Relaxed structures: TaNb4CN4

In TaNb4CN4, every Nb atom was replaced by V or Cr. Each began in the structure of TaNb4CN4, and the atoms and the lattice relaxed within its symmetry.

TaCr4CN4 (P3m1), held on the lattice of TaNb4CN4, spin-polarized, relaxed in PBE (VASP):
{"group": "P3m1", "cell": {"a": 2.977, "c": 14.396}, "sites": [["C", "1a", 0, 0, 0.1967], ["Cr", "1b", "1/3", "2/3", 0.1027], ["Cr", "1b", "1/3", "2/3", 0.2835], ["Cr", "1b", "1/3", "2/3", 0.4645], ["Cr", "1b", "1/3", "2/3", 0.7039], ["N", "1a", 0, 0, 0.0093], ["N", "1a", 0, 0, 0.3927], ["N", "1a", 0, 0, 0.6309], ["N", "1a", 0, 0, 0.8103], ["Ta", "1b", "1/3", "2/3", 0.9055]]}
